Relaxed structures: CaMgTl2BrCl5

Hydrostatic pressure was applied to CaMgTl2BrCl5. The atoms and the lattice relaxed at each pressure.

CaMgTl2BrCl5 (P1), at 1 GPa, relaxed in PBEsol (our DFT code):
10
Lattice="3.4795 2.008 5.6747 -3.7947 1.8412 5.9347 -0.3024 -4.1701 5.9232" pbc="T T T"
Tl -0.184 -0.085 4.375
Ca 3.418 1.972 5.729
Cl -1.953 0.27 7.006
Cl 1.526 0.949 7.325
Cl 0.212 -2.322 7.75
Mg -0.252 -0.125 8.721
Cl -0.808 2.02 9.763
Br -2.164 -1.266 10.23
Cl 1.36 -0.577 10.508
Tl -0.456 -0.272 13.164

CaMgTl2BrCl5 (P1), at 2 GPa, relaxed in PBEsol (our DFT code):
10
Lattice="3.4472 1.9906 5.6195 -3.7554 1.8088 5.8804 -0.3108 -4.1544 5.8797" pbc="T T T"
Tl -0.163 -0.093 4.352
Ca 3.383 1.954 5.672
Cl -1.95 0.229 6.945
Cl 1.501 0.873 7.209
Cl 0.181 -2.35 7.722
Mg -0.254 -0.145 8.644
Cl -0.778 2.008 9.639
Br -2.141 -1.239 10.187
Cl 1.353 -0.571 10.415
Tl -0.472 -0.273 13.041

CaMgTl2BrCl5 (P1), at 2 GPa, relaxed in r2SCAN (our DFT code) (doubtful):
10
Lattice="3.492 2.0165 5.6923 -3.785 1.8432 5.9409 -0.2958 -4.1974 5.9402" pbc="T T T"
Tl -0.156 -0.09 4.401
Ca 3.429 1.98 5.744
Cl -1.953 0.277 7.048
Cl 1.528 0.889 7.297
Cl 0.172 -2.348 7.783
Mg -0.239 -0.136 8.741
Cl -0.738 2.024 9.771
Br -2.138 -1.238 10.293
Cl 1.387 -0.601 10.507
Tl -0.451 -0.26 13.187

CaMgTl2BrCl5 (P1), at 2 GPa, relaxed in LDA (SIESTA) (doubtful):
10
Lattice="3.3933 1.9595 5.5341 -3.7261 1.7634 5.8151 -0.3353 -4.1089 5.8153" pbc="T T T"
Tl -0.167 -0.096 4.291
Ca 3.325 1.92 5.59
Cl -1.952 0.177 6.838
Cl 1.467 0.846 7.11
Cl 0.175 -2.355 7.652
Mg -0.286 -0.165 8.543
Cl -0.821 1.982 9.494
Br -2.159 -1.246 10.075
Cl 1.306 -0.55 10.309
Tl -0.501 -0.29 12.873

CaMgTl2BrCl5 (P1), at 3 GPa, relaxed in PBEsol (our DFT code):
10
Lattice="3.4187 1.9742 5.5735 -3.7319 1.7894 5.8383 -0.3157 -4.1249 5.8378" pbc="T T T"
Tl -0.163 -0.094 4.317
Ca 3.353 1.936 5.627
Cl -1.941 0.213 6.888
Cl 1.485 0.861 7.154
Cl 0.18 -2.341 7.672
Mg -0.261 -0.15 8.581
Cl -0.786 1.993 9.559
Br -2.136 -1.235 10.113
Cl 1.335 -0.561 10.344
Tl -0.477 -0.275 12.942

CaMgTl2BrCl5 (P1), at 3 GPa, relaxed in r2SCAN (our DFT code) (doubtful):
10
Lattice="3.4629 1.9997 5.6456 -3.7609 1.8236 5.8982 -0.3007 -4.1672 5.8977" pbc="T T T"
Tl -0.156 -0.09 4.366
Ca 3.399 1.963 5.698
Cl -1.944 0.259 6.988
Cl 1.512 0.877 7.241
Cl 0.172 -2.339 7.734
Mg -0.245 -0.141 8.676
Cl -0.748 2.009 9.689
Br -2.132 -1.233 10.219
Cl 1.368 -0.59 10.435
Tl -0.456 -0.262 13.086

CaMgTl2BrCl5 (P1), at 3 GPa, relaxed in LDA (SIESTA) (doubtful):
10
Lattice="3.3698 1.9459 5.4956 -3.7056 1.7479 5.779 -0.3384 -4.0835 5.7792" pbc="T T T"
Tl -0.168 -0.097 4.263
Ca 3.3 1.905 5.553
Cl -1.943 0.168 6.79
Cl 1.453 0.838 7.063
Cl 0.174 -2.344 7.606
Mg -0.29 -0.168 8.489
Cl -0.824 1.968 9.428
Br -2.152 -1.243 10.012
Cl 1.293 -0.543 10.245
Tl -0.505 -0.292 12.79

CaMgTl2BrCl5 (P1), at 4 GPa, relaxed in PBEsol (our DFT code):
10
Lattice="3.3933 1.9595 5.5322 -3.7099 1.7721 5.8 -0.3197 -4.0987 5.7999" pbc="T T T"
Tl -0.163 -0.094 4.286
Ca 3.327 1.921 5.587
Cl -1.933 0.2 6.836
Cl 1.47 0.851 7.103
Cl 0.178 -2.332 7.627
Mg -0.266 -0.154 8.524
Cl -0.792 1.979 9.487
Br -2.129 -1.231 10.048
Cl 1.319 -0.554 10.277
Tl -0.481 -0.278 12.852

CaMgTl2BrCl5 (P1), at 4 GPa, relaxed in r2SCAN (our DFT code) (doubtful):
10
Lattice="3.4369 1.9847 5.6033 -3.7385 1.8058 5.859 -0.3048 -4.1405 5.859" pbc="T T T"
Tl -0.156 -0.091 4.335
Ca 3.372 1.947 5.656
Cl -1.936 0.244 6.934
Cl 1.496 0.866 7.188
Cl 0.171 -2.332 7.689
Mg -0.251 -0.145 8.618
Cl -0.755 1.995 9.614
Br -2.126 -1.229 10.152
Cl 1.352 -0.581 10.369
Tl -0.46 -0.265 12.995

CaMgTl2BrCl5 (started in P1), at 4 GPa, relaxed in LDA (SIESTA) (doubtful):
{"group": "I4", "cell": {"a": 6.691, "c": 10.436}, "sites": [["Br", "2a", 0, 0, 0.2551], ["Ca", "2a", 0, 0, 0.9904], ["Cl", "2a", 0, 0, 0.7413], ["Cl", "8c", 0.1653, 0.685, 0.5017], ["Mg", "2a", 0, 0, 0.5061], ["Tl", "4b", 0, 0.5, 0.2501]]}
